Crystal record: AlIn7Te2Se3S3 (P3m1)

AlIn7Te2Se3S3 was derived from Ga8Te2Se3S3 (P3m1; itself made from GaSe by substitution) by replacing Ga by In, then replacing 12.5% of the In by Al in an ordered pattern.

PBE+D3(BJ): plane-wave DFT (VASP), gave the structure
MACE-MPA-0+D3(BJ): machine-learned potential, relaxed for itself

Computing times, on virtual CPUs of a shared Intel Xeon (Granite Rapids) server
Method | k-points | One run
PBE+D3(BJ) (VASP) | 7×7×1 | 5.5 min on 2 CPUs
MACE-MPA-0+D3(BJ) | n/a | under 1 s on 1 CPU
One run is the wall time to compute the 16-atom cell from scratch, at fixed geometry with those k-points, plus any analysis of its bands, orbitals and charges, which differs between methods.

Spin-orbit coupling is left out of the properties listed below, though the crystal holds Te. The formation energy's elemental references include the S8 molecule.

Property | Method and value
Band gap (eV) | PBE+D3(BJ) gives 0.03
Formation energy (eV/atom) | PBE+D3(BJ) gives −0.454, MACE-MPA-0+D3(BJ) gives −0.476
Volume per atom (Å³) | PBE+D3(BJ) gives 28.70, MACE-MPA-0+D3(BJ) gives 29.35
Bulk modulus (GPa) | MACE-MPA-0+D3(BJ) gives 26

The PBE+D3(BJ) gap is so narrow that the bands may be crossed or inverted.

At 0 K, PBE+D3(BJ) in our DFT code finds no imaginary vibration at the zone centre. Its PBE+D3(BJ) energy of mixing from In8Te2Se3S3 and Al8Te2Se3S3 in the P3m1 structure is +10 meV/atom.

The crystal is trigonal (P3m1). Its primitive cell in POSCAR format:
AlIn7Te2Se3S3
1.0
4.0052 0 0
-2.0026 3.4686 0
0 0 33.052
S Al In Se Te
3 1 7 3 2
Direct
0 0 0.0809
0.6667 0.3333 0.1687
0.6667 0.3333 0.6666
0.3333 0.6667 0.0563
0.3333 0.6667 0.4553
0 0 0.2024
0 0 0.2871
0.3333 0.6667 0.5398
0.3333 0.6667 0.9762
0 0 0.7003
0 0 0.7846
0 0 0.4158
0.6667 0.3333 0.3264
0 0 0.5789
0 0 0.9284
0.6667 0.3333 0.8323